Relaxed structures: In4O3Te3

One point defect at a time was put into In4O3Te3: O vacancy (site 3 of 3); In vacancy (site 3 of 4); H interstitial. The perfect cell has 30 atoms. Its lattice was held, and the atoms relaxed.

In4O3Te3 (P1), relaxed in r2SCAN:
30
Lattice="1.0475 4.1809 -7.9629 -6.9424 6.2714 -0.3997 6.9424 6.2714 0.3997" pbc="T T T"
Te -4.559 10.453 -6.8
In -0.508 8.362 -6.411
Te 2.384 8.363 -6.4
In -0.508 12.543 -6.411
Te 2.384 12.544 -6.4
In 6.434 10.453 -6.012
O -0.57 6.272 -5.937
O -0.57 10.453 -5.937
O 6.372 8.362 -5.537
In -4.034 8.363 -4.753
O -1.871 8.362 -4.688
O -1.871 12.543 -4.688
In 2.909 6.272 -4.353
In 2.909 10.453 -4.353
O 5.071 10.453 -4.289
In -1.485 6.272 -4.064
In -1.485 10.453 -4.064
O -3.539 6.272 -3.674
In 5.457 8.362 -3.664
O -3.539 10.453 -3.674
O 3.404 8.362 -3.274
Te 0.794 2.089 -2.369
Te 0.794 6.27 -2.369
Te 0.794 10.451 -2.369
In -4.319 6.27 -1.629
In 2.623 4.18 -1.23
In 2.623 8.361 -1.23
Te -2.44 4.18 -1.087
Te -2.44 8.361 -1.087
Te 4.502 6.27 -0.688

In4O3Te3 (started in P1), relaxed in PBEsol (doubtful: it relaxed to a cell whose proportions differ from the given one's by over 8%):
{"group": "Cm", "cell": {"a": 13.737, "b": 4.174, "c": 7.956, "beta": 93.51}, "sites": [["In", "2a", 0.1654, 0.5, 0.4392], ["In", "2a", 0.1756, 0, 0.8325], ["In", "2a", 0.3564, 0, 0.5044], ["In", "2a", 0.4029, 0.5, 0.1992], ["O", "2a", 0.2102, 0, 0.567], ["O", "2a", 0.3226, 0.5, 0.4288], ["O", "2a", 0.405, 0, 0.2609], ["Te", "2a", 0.0323, 0.5, 0.7075], ["Te", "2a", 0.1119, 0, 0.1864], ["Te", "2a", 0.3175, 0.5, 0.8741]]}

A neutral O vacancy (site 3 of 3) in In4O3Te3 (P1), 30-atom cell, relaxed in r2SCAN (doubtful: the cell's symmetry or starting geometry may have kept it from a lower structure):
29
Lattice="1.0475 4.1809 -7.9629 -6.9424 6.2714 -0.3997 6.9424 6.2714 0.3997" pbc="T T T"
Te -4.633 10.452 -6.765
In -0.317 12.586 -6.58
Te 2.49 12.725 -6.581
In -0.557 8.44 -6.416
Te 2.292 8.428 -6.232
O -0.632 6.294 -5.963
In 6.376 10.447 -5.985
O -0.803 10.716 -5.822
O 6.198 8.222 -5.464
O -1.872 8.421 -4.703
In -4.06 8.453 -4.71
In 2.827 10.774 -4.568
In 2.585 6.139 -4.302
O 4.966 10.467 -4.296
In -1.481 6.325 -4.069
In -1.428 10.352 -3.864
O -3.555 6.37 -3.794
O -3.48 10.615 -3.69
In 5.498 8.53 -3.551
O 3.688 7.637 -3.276
Te 0.981 10.316 -2.418
Te 0.793 2.092 -2.277
Te 0.631 6.225 -2.229
In -4.281 6.243 -1.695
In 2.789 8.159 -1.343
In 2.621 4.22 -1.16
Te -2.388 8.376 -1.189
Te -2.389 4.145 -1.135
Te 4.717 6.144 -0.677

A neutral O vacancy (site 3 of 3) in In4O3Te3 (P1), 30-atom cell, relaxed in PBEsol (doubtful: it relaxed to a cell whose proportions differ from the given one's by over 8%):
29
Lattice="0.9895 4.1738 -7.8946 -6.8547 6.2607 -0.4353 6.8547 6.2607 0.4353" pbc="T T T"
Te -4.568 10.413 -6.747
In -0.306 12.564 -6.569
Te 2.489 12.717 -6.51
In -0.586 8.437 -6.414
Te 2.25 8.404 -6.166
O -0.616 6.284 -5.95
In 6.276 10.424 -5.951
O -0.814 10.701 -5.808
O 6.116 8.208 -5.408
O -1.864 8.409 -4.681
In -4.068 8.456 -4.637
In 2.748 10.741 -4.503
In 2.465 6.113 -4.244
O 4.892 10.452 -4.244
In -1.476 6.317 -4.06
O -3.561 6.371 -3.788
In -1.426 10.341 -3.844
O -3.494 10.578 -3.681
In 5.421 8.51 -3.491
O 3.587 7.628 -3.259
Te 0.931 10.299 -2.328
Te 0.706 2.097 -2.118
Te 0.542 6.206 -2.115
In -4.244 6.249 -1.677
In 2.719 8.123 -1.315
Te -2.357 4.128 -1.2
Te -2.33 8.379 -1.236
In 2.573 4.223 -1.088
Te 4.704 6.134 -0.724

A neutral In vacancy (site 3 of 4) in In4O3Te3 (P1), 30-atom cell, relaxed in r2SCAN:
29
Lattice="1.0475 4.1809 -7.9629 -6.9424 6.2714 -0.3997 6.9424 6.2714 0.3997" pbc="T T T"
Te -4.605 10.455 -6.823
In -0.515 8.332 -6.611
Te 2.582 12.635 -6.517
In -0.344 12.624 -6.4
Te 2.352 8.056 -6.217
O -0.755 6.157 -6.146
O -0.371 10.491 -6.148
In 6.38 10.331 -5.998
O 6.637 8.367 -5.251
O -1.76 8.413 -4.89
In 2.837 10.405 -4.79
O -1.737 12.525 -4.751
In -3.983 8.62 -4.577
In -1.307 10.437 -4.278
O 4.898 10.374 -4.275
In -1.538 6.319 -4.204
In 3.006 6.086 -4.029
O -3.304 10.457 -3.714
O -3.496 6.759 -3.602
In 5.512 8.282 -3.487
O 3.591 7.794 -2.818
Te 0.961 10.669 -2.644
Te 0.589 6.178 -2.361
Te 0.768 2.414 -2.157
In -4.391 6.594 -1.653
In 2.23 8.45 -1.393
Te -2.619 4.314 -1.212
Te -2.294 8.911 -1.036
Te 3.771 5.228 -0.267

A neutral In vacancy (site 3 of 4) in In4O3Te3 (P1), 30-atom cell, relaxed in PBEsol (doubtful: it relaxed to a cell whose proportions differ from the given one's by over 8%):
29
Lattice="0.9895 4.1738 -7.8946 -6.8547 6.2607 -0.4353 6.8547 6.2607 0.4353" pbc="T T T"
Te -4.585 10.446 -6.774
In -0.54 8.326 -6.61
In -0.336 12.602 -6.389
Te 2.578 12.629 -6.444
Te 2.317 8.017 -6.159
O -0.778 6.147 -6.139
O -0.318 10.467 -6.105
In 6.223 10.301 -5.963
O 6.585 8.357 -5.185
O -1.758 8.409 -4.869
In 2.735 10.385 -4.73
O -1.725 12.502 -4.743
In -3.982 8.629 -4.554
In -1.545 6.308 -4.193
O 4.807 10.343 -4.216
In -1.28 10.422 -4.242
In 2.927 6.062 -3.975
O -3.523 6.738 -3.631
O -3.279 10.444 -3.642
In 5.442 8.266 -3.426
O 3.529 7.744 -2.749
Te 0.923 10.682 -2.552
Te 0.504 6.137 -2.279
Te 0.722 2.454 -2.074
In -4.309 6.641 -1.619
In 2.137 8.416 -1.369
Te -2.585 4.319 -1.272
Te -2.229 8.885 -1.093
Te 3.613 5.177 -0.252

A neutral H interstitial in In4O3Te3 (P1), 30-atom cell, relaxed in r2SCAN:
31
Lattice="1.0475 4.1809 -7.9629 -6.9424 6.2714 -0.3997 6.9424 6.2714 0.3997" pbc="T T T"
Te -4.5 10.429 -6.65
Te 2.315 12.309 -6.548
In -0.574 12.534 -6.489
In -0.665 8.354 -6.44
Te 2.255 8.374 -6.308
O -0.638 10.433 -6.006
In 6.524 10.478 -5.967
O -0.591 6.316 -5.901
O 6.404 8.344 -5.604
In -4.115 7.934 -4.997
O -2.016 8.387 -4.686
O -1.839 12.548 -4.716
In 2.931 6.446 -4.313
In 2.996 10.4 -4.287
O 5.169 10.438 -4.27
In -1.456 10.449 -4.104
In -1.433 6.277 -3.997
H -4.103 10.202 -3.861
O -3.516 6.153 -3.738
In 5.585 8.344 -3.679
O 3.515 8.382 -3.271
O 3.478 4.526 -3.038
Te 0.934 2.209 -2.477
Te 0.781 10.443 -2.392
Te 0.826 6.303 -2.31
In -4.392 6.294 -1.648
Te -2.453 8.382 -1.164
In 2.698 8.393 -1.232
Te -2.415 4.245 -1.138
In 2.708 4.336 -0.842
Te 4.672 6.376 -0.65

A neutral H interstitial in In4O3Te3 (P1), 30-atom cell, relaxed in PBEsol (doubtful: it relaxed to a cell whose proportions differ from the given one's by over 8%):
31
Lattice="0.9895 4.1738 -7.8946 -6.8547 6.2607 -0.4353 6.8547 6.2607 0.4353" pbc="T T T"
Te -4.44 10.413 -6.625
Te 2.264 12.258 -6.477
In -0.611 12.512 -6.489
In -0.704 8.337 -6.439
Te 2.198 8.367 -6.236
O -0.637 10.415 -5.99
O -0.579 6.304 -5.878
In 6.421 10.46 -5.921
O 6.328 8.328 -5.552
In -4.118 7.924 -4.978
O -2.012 8.368 -4.665
O -1.837 12.527 -4.696
In 2.836 6.427 -4.246
In 2.904 10.376 -4.208
O 5.084 10.419 -4.215
In -1.444 10.431 -4.082
In -1.427 6.264 -3.974
H -4.114 10.15 -3.835
O -3.523 6.14 -3.729
In 5.509 8.328 -3.626
O 3.43 8.365 -3.227
O 3.387 4.521 -3
Te 0.876 2.231 -2.387
Te 0.704 10.412 -2.272
Te 0.761 6.303 -2.192
In -4.375 6.283 -1.636
Te -2.354 4.253 -1.205
Te -2.418 8.369 -1.23
In 2.671 8.381 -1.17
In 2.697 4.359 -0.796
Te 4.677 6.376 -0.679
